Relaxed structures: Lu2ScAlO6

In Lu2ScAlO6, one Sc atom in 4 was replaced by Ti, Y or Zr. All runs used one cell of 40 atoms, in which the atoms and the lattice relaxed.

Ti substituting for Sc in Lu2ScAlO6 (C2/m), 1 in 4, spin-polarized, relaxed in HSE06:
{"group": "C2/m", "cell": {"a": 10.627, "b": 10.709, "c": 9.244, "beta": 123.17}, "sites": [["Al", "4f", 0.25, 0.25, 0.5], ["Al", "4i", 0.2442, 0.5, 0.9938], ["Lu", "4i", 0.1417, 0, 0.2552], ["Lu", "4i", 0.1449, 0.5, 0.2553], ["Lu", "8j", 0.1411, 0.2471, 0.7514], ["O", "4i", 0.0664, 0, 0.7496], ["O", "4i", 0.067, 0.5, 0.7607], ["O", "8j", 0.0692, 0.2476, 0.2611], ["O", "8j", 0.1659, 0.3707, 0.5695], ["O", "8j", 0.1665, 0.3792, 0.0698], ["O", "8j", 0.1666, 0.1205, 0.0681], ["O", "8j", 0.1668, 0.128, 0.5685], ["Sc", "2d", 0, 0.5, 0.5], ["Sc", "4g", 0, 0.2493, 0], ["Ti", "2c", 0, 0, 0.5]]}

Ti substituting for Sc in Lu2ScAlO6 (C2/m), 1 in 4, spin-polarized, relaxed in PBEsol:
{"group": "C2/m", "cell": {"a": 10.624, "b": 10.665, "c": 9.213, "beta": 123.34}, "sites": [["Al", "4f", 0.25, 0.25, 0.5], ["Al", "4i", 0.2447, 0.5, 0.9942], ["Lu", "4i", 0.1422, 0, 0.2556], ["Lu", "4i", 0.1443, 0.5, 0.2546], ["Lu", "8j", 0.141, 0.2469, 0.7508], ["O", "4i", 0.0657, 0, 0.7491], ["O", "4i", 0.0663, 0.5, 0.7605], ["O", "8j", 0.0685, 0.247, 0.2612], ["O", "8j", 0.166, 0.3705, 0.5706], ["O", "8j", 0.167, 0.1206, 0.0692], ["O", "8j", 0.1672, 0.3789, 0.0709], ["O", "8j", 0.1678, 0.1267, 0.5691], ["Sc", "2d", 0, 0.5, 0.5], ["Sc", "4g", 0, 0.2491, 0], ["Ti", "2c", 0, 0, 0.5]]}

Ti substituting for Sc in Lu2ScAlO6 (C2/m), 1 in 4, spin-polarized, relaxed in r2SCAN:
{"group": "C2/m", "cell": {"a": 10.634, "b": 10.7, "c": 9.236, "beta": 123.22}, "sites": [["Al", "4f", 0.25, 0.25, 0.5], ["Al", "4i", 0.2442, 0.5, 0.9937], ["Lu", "4i", 0.142, 0, 0.2555], ["Lu", "4i", 0.1446, 0.5, 0.255], ["Lu", "8j", 0.1412, 0.247, 0.7513], ["O", "4i", 0.0659, 0, 0.7497], ["O", "4i", 0.0667, 0.5, 0.7611], ["O", "8j", 0.0687, 0.2474, 0.2616], ["O", "8j", 0.1663, 0.3705, 0.5702], ["O", "8j", 0.1671, 0.3792, 0.0703], ["O", "8j", 0.1671, 0.1204, 0.0686], ["O", "8j", 0.1677, 0.1277, 0.5691], ["Sc", "2d", 0, 0.5, 0.5], ["Sc", "4g", 0, 0.2492, 0], ["Ti", "2c", 0, 0, 0.5]]}

Ti substituting for Sc in Lu2ScAlO6 (C2/m), 1 in 4, spin-polarized, relaxed in r2SCAN+D3(BJ)-ATM:
{"group": "C2/m", "cell": {"a": 10.622, "b": 10.675, "c": 9.212, "beta": 123.28}, "sites": [["Al", "4f", 0.25, 0.25, 0.5], ["Al", "4i", 0.2448, 0.5, 0.9945], ["Lu", "4i", 0.1417, 0, 0.2553], ["Lu", "4i", 0.1442, 0.5, 0.2551], ["Lu", "8j", 0.141, 0.2473, 0.7514], ["O", "4i", 0.0665, 0, 0.7504], ["O", "4i", 0.0671, 0.5, 0.7612], ["O", "8j", 0.069, 0.2475, 0.2618], ["O", "8j", 0.1662, 0.3705, 0.5699], ["O", "8j", 0.1669, 0.1204, 0.0683], ["O", "8j", 0.167, 0.3792, 0.0702], ["O", "8j", 0.1675, 0.1276, 0.5689], ["Sc", "2d", 0, 0.5, 0.5], ["Sc", "4g", 0, 0.2493, 0], ["Ti", "2c", 0, 0, 0.5]]}

Y substituting for Sc in Lu2ScAlO6 (C2/m), 1 in 4, relaxed in HSE06:
{"group": "C2/m", "cell": {"a": 10.66, "b": 10.798, "c": 9.33, "beta": 122.46}, "sites": [["Al", "4f", 0.25, 0.25, 0.5], ["Al", "4i", 0.2475, 0, 0.9982], ["Lu", "4i", 0.1365, 0.5, 0.2464], ["Lu", "4i", 0.1446, 0, 0.2528], ["Lu", "8j", 0.1468, 0.2536, 0.7576], ["O", "4i", 0.0694, 0.5, 0.7601], ["O", "4i", 0.0709, 0, 0.7723], ["O", "8j", 0.0639, 0.2456, 0.2593], ["O", "8j", 0.1643, 0.3784, 0.0655], ["O", "8j", 0.1665, 0.3712, 0.5702], ["O", "8j", 0.167, 0.1203, 0.0722], ["O", "8j", 0.1788, 0.1321, 0.5815], ["Sc", "2d", 0, 0.5, 0.5], ["Sc", "4g", 0, 0.2483, 0], ["Y", "2c", 0, 0, 0.5]]}

Y substituting for Sc in Lu2ScAlO6 (C2/m), 1 in 4, relaxed in PBEsol:
{"group": "C2/m", "cell": {"a": 10.641, "b": 10.767, "c": 9.299, "beta": 122.53}, "sites": [["Al", "4f", 0.25, 0.25, 0.5], ["Al", "4i", 0.2479, 0, 0.9987], ["Lu", "4i", 0.1365, 0.5, 0.2459], ["Lu", "4i", 0.1451, 0, 0.253], ["Lu", "8j", 0.1472, 0.2534, 0.7577], ["O", "4i", 0.0688, 0.5, 0.7601], ["O", "4i", 0.0698, 0, 0.7721], ["O", "8j", 0.0632, 0.2454, 0.2594], ["O", "8j", 0.1645, 0.3783, 0.0662], ["O", "8j", 0.1668, 0.3712, 0.5712], ["O", "8j", 0.1674, 0.1205, 0.0732], ["O", "8j", 0.1796, 0.1318, 0.5832], ["Sc", "2d", 0, 0.5, 0.5], ["Sc", "4g", 0, 0.2482, 0], ["Y", "2c", 0, 0, 0.5]]}

Y substituting for Sc in Lu2ScAlO6 (C2/m), 1 in 4, relaxed in r2SCAN:
{"group": "C2/m", "cell": {"a": 10.66, "b": 10.794, "c": 9.322, "beta": 122.46}, "sites": [["Al", "4f", 0.25, 0.25, 0.5], ["Al", "4i", 0.2476, 0, 0.9985], ["Lu", "4i", 0.1364, 0.5, 0.2461], ["Lu", "4i", 0.1448, 0, 0.253], ["Lu", "8j", 0.147, 0.2535, 0.7577], ["O", "4i", 0.0691, 0.5, 0.7606], ["O", "4i", 0.0705, 0, 0.7729], ["O", "8j", 0.0635, 0.2454, 0.2599], ["O", "8j", 0.1646, 0.3785, 0.0658], ["O", "8j", 0.1669, 0.371, 0.5707], ["O", "8j", 0.1675, 0.1202, 0.0729], ["O", "8j", 0.1797, 0.1321, 0.5825], ["Sc", "2d", 0, 0.5, 0.5], ["Sc", "4g", 0, 0.2482, 0], ["Y", "2c", 0, 0, 0.5]]}

Y substituting for Sc in Lu2ScAlO6 (C2/m), 1 in 4, relaxed in r2SCAN+D3(BJ)-ATM:
{"group": "C2/m", "cell": {"a": 10.649, "b": 10.768, "c": 9.299, "beta": 122.52}, "sites": [["Al", "4f", 0.25, 0.25, 0.5], ["Al", "4i", 0.2479, 0, 0.9989], ["Lu", "4i", 0.1361, 0.5, 0.246], ["Lu", "4i", 0.1446, 0, 0.2532], ["Lu", "8j", 0.1468, 0.2534, 0.7578], ["O", "4i", 0.0694, 0.5, 0.7608], ["O", "4i", 0.0708, 0, 0.773], ["O", "8j", 0.0639, 0.2451, 0.2601], ["O", "8j", 0.1644, 0.3784, 0.0654], ["O", "8j", 0.1667, 0.371, 0.5704], ["O", "8j", 0.1675, 0.1202, 0.0727], ["O", "8j", 0.1797, 0.1321, 0.5825], ["Sc", "2d", 0, 0.5, 0.5], ["Sc", "4g", 0, 0.248, 0], ["Y", "2c", 0, 0, 0.5]]}

Zr substituting for Sc in Lu2ScAlO6 (C2/m), 1 in 4, spin-polarized, relaxed in HSE06:
{"group": "C2/m", "cell": {"a": 10.747, "b": 10.697, "c": 9.282, "beta": 123.05}, "sites": [["Al", "4f", 0.25, 0.25, 0.5], ["Al", "4i", 0.2463, 0.5, 0.9945], ["Lu", "4i", 0.1338, 0.5, 0.2443], ["Lu", "4i", 0.1457, 0, 0.2574], ["Lu", "8j", 0.1439, 0.2483, 0.7543], ["O", "4i", 0.0693, 0, 0.7596], ["O", "4i", 0.0697, 0.5, 0.7603], ["O", "8j", 0.0659, 0.2421, 0.2605], ["O", "8j", 0.1638, 0.3783, 0.0646], ["O", "8j", 0.1641, 0.3689, 0.5703], ["O", "8j", 0.1675, 0.1201, 0.0708], ["O", "8j", 0.1829, 0.125, 0.5789], ["Sc", "2d", 0, 0.5, 0.5], ["Sc", "4g", 0, 0.2464, 0], ["Zr", "2c", 0, 0, 0.5]]}

Zr substituting for Sc in Lu2ScAlO6 (C2/m), 1 in 4, spin-polarized, relaxed in PBEsol:
{"group": "C2/m", "cell": {"a": 10.738, "b": 10.659, "c": 9.254, "beta": 123.22}, "sites": [["Al", "4f", 0.25, 0.25, 0.5], ["Al", "4i", 0.2475, 0.5, 0.996], ["Lu", "4i", 0.1334, 0.5, 0.2437], ["Lu", "4i", 0.1456, 0, 0.2563], ["Lu", "8j", 0.1435, 0.2496, 0.7543], ["O", "4i", 0.0678, 0, 0.7593], ["O", "4i", 0.0694, 0.5, 0.7605], ["O", "8j", 0.0658, 0.2437, 0.2608], ["O", "8j", 0.1652, 0.3693, 0.5715], ["O", "8j", 0.1656, 0.3778, 0.0664], ["O", "8j", 0.1673, 0.1203, 0.0712], ["O", "8j", 0.1814, 0.1244, 0.5786], ["Sc", "2d", 0, 0.5, 0.5], ["Sc", "4g", 0, 0.2471, 0], ["Zr", "2c", 0, 0, 0.5]]}

Zr substituting for Sc in Lu2ScAlO6 (C2/m), 1 in 4, spin-polarized, relaxed in r2SCAN:
{"group": "C2/m", "cell": {"a": 10.753, "b": 10.688, "c": 9.276, "beta": 123.08}, "sites": [["Al", "4f", 0.25, 0.25, 0.5], ["Al", "4i", 0.2467, 0.5, 0.995], ["Lu", "4i", 0.1332, 0.5, 0.2436], ["Lu", "4i", 0.1459, 0, 0.2573], ["Lu", "8j", 0.144, 0.2485, 0.7544], ["O", "4i", 0.069, 0, 0.7604], ["O", "4i", 0.0696, 0.5, 0.7608], ["O", "8j", 0.0655, 0.2422, 0.2611], ["O", "8j", 0.1644, 0.3782, 0.065], ["O", "8j", 0.1647, 0.3687, 0.5709], ["O", "8j", 0.1679, 0.12, 0.0714], ["O", "8j", 0.1836, 0.1248, 0.5795], ["Sc", "2d", 0, 0.5, 0.5], ["Sc", "4g", 0, 0.2464, 0], ["Zr", "2c", 0, 0, 0.5]]}

Zr substituting for Sc in Lu2ScAlO6 (C2/m), 1 in 4, spin-polarized, relaxed in r2SCAN+D3(BJ)-ATM:
{"group": "C2/m", "cell": {"a": 10.742, "b": 10.662, "c": 9.253, "beta": 123.14}, "sites": [["Al", "4f", 0.25, 0.25, 0.5], ["Al", "4i", 0.2469, 0.5, 0.9951], ["Lu", "4i", 0.1329, 0.5, 0.2434], ["Lu", "4i", 0.1456, 0, 0.2574], ["Lu", "8j", 0.1438, 0.2487, 0.7545], ["O", "4i", 0.0694, 0, 0.7609], ["O", "4i", 0.0697, 0.5, 0.7609], ["O", "8j", 0.0659, 0.242, 0.2614], ["O", "8j", 0.1643, 0.3782, 0.0647], ["O", "8j", 0.1645, 0.3687, 0.5706], ["O", "8j", 0.1678, 0.12, 0.0712], ["O", "8j", 0.1835, 0.1247, 0.5794], ["Sc", "2d", 0, 0.5, 0.5], ["Sc", "4g", 0, 0.2464, 0], ["Zr", "2c", 0, 0, 0.5]]}
